Crystal record: Pd4PtAg4 (I4/mmm)

Pd4PtAg4 was built from Pd5Ag4 (I4/mmm) by replacing 20% of the Pd by Pt in an ordered pattern.

Method
The geometry is from r2SCAN (our DFT code, 500 eV cutoff) under symmetry constraints. Values from PBEsol (our DFT code), the machine-learned potential MACE-MPA-0 and SG4 (VASP) follow a separate relaxation.

Computing times, on virtual CPUs of a shared Intel Xeon server
Method | k-points | One run
r2SCAN (our DFT code) | 9×9×9 | 2.7 min on 1 CPU
PBEsol (our DFT code) | 9×9×9 | 2.2 min on 1 CPU
SG4 (VASP) | 9×9×9 | not given
MACE-MPA-0 | n/a | under 1 s on 1 CPU
One run is the wall time to compute the 9-atom cell from scratch, at fixed geometry with those k-points, plus any analysis of its bands, orbitals and charges, which differs between methods.

SG4 is a GGA for solids, built on the semiclassical atom's expansion to fourth order. The density of states is a broadened average over interpolated bands, and can be 20% or more from the value at the Fermi level itself.

Properties
Formation energy (eV/atom): r2SCAN gives −0.059, PBEsol gives −0.031, MACE-MPA-0 gives −0.034, SG4 gives −0.028
Volume per atom (Å³): r2SCAN gives 15.87, PBEsol gives 15.41, MACE-MPA-0 gives 16.51, SG4 gives 15.39
Bulk modulus (GPa): PBEsol gives 170, MACE-MPA-0 gives 121
Density of states within 0.4 eV of E_F (states/eV per atom): r2SCAN gives 0.57, PBEsol gives 0.68, SG4 gives 0.69
Shear modulus (GPa): PBEsol gives 56, MACE-MPA-0 gives 43
Debye temperature from elasticity (K): PBEsol gives 284, MACE-MPA-0 gives 250

It has no band gap in r2SCAN.

Stability
At 0 K, r2SCAN finds no imaginary vibration at the zone centre. Its r2SCAN energy of mixing from Pd5Ag4 and Pt5Ag4 in the I4/mmm structure is −8 meV/atom.

Structure
{"space_group": "I4/mmm (No. 139)", "abc_angstrom": [8.544, 8.544, 3.913], "angles": [90, 90, 90], "sites": [["Pt", "2a", 0, 0, 0], ["Pd", "8h", 0.3349, 0.3349, 0], ["Ag", "8i", 0, 0.3305, 0]]}